Relaxed structures: Mg4SSe3

In Mg4SSe3, every Mg atom was replaced by Zn or Cd. Each began in the structure of Mg4SSe3, and the atoms and the lattice relaxed within its symmetry.

Mg4SSe3 (R3m), relaxed in PBEsol (VASP):
{"group": "R3m", "cell": {"a": 4.144, "c": 40.668}, "sites": [["Mg", "3a", 0, 0, 0.2528], ["Mg", "3a", 0, 0, 0.5009], ["Mg", "3a", 0, 0, 0.7491], ["Mg", "3a", 0, 0, 0.9973], ["S", "3a", 0, 0, 0.313], ["Se", "3a", 0, 0, 0.0605], ["Se", "3a", 0, 0, 0.5641], ["Se", "3a", 0, 0, 0.8123]]}

Zn4SSe3 (R3m), relaxed in PBEsol (VASP):
{"group": "R3m", "cell": {"a": 3.938, "c": 38.603}, "sites": [["S", "3a", 0, 0, 0.6872], ["Se", "3a", 0, 0, 0.1877], ["Se", "3a", 0, 0, 0.436], ["Se", "3a", 0, 0, 0.9393], ["Zn", "3a", 0, 0, 0.0027], ["Zn", "3a", 0, 0, 0.2508], ["Zn", "3a", 0, 0, 0.4991], ["Zn", "3a", 0, 0, 0.7473]]}
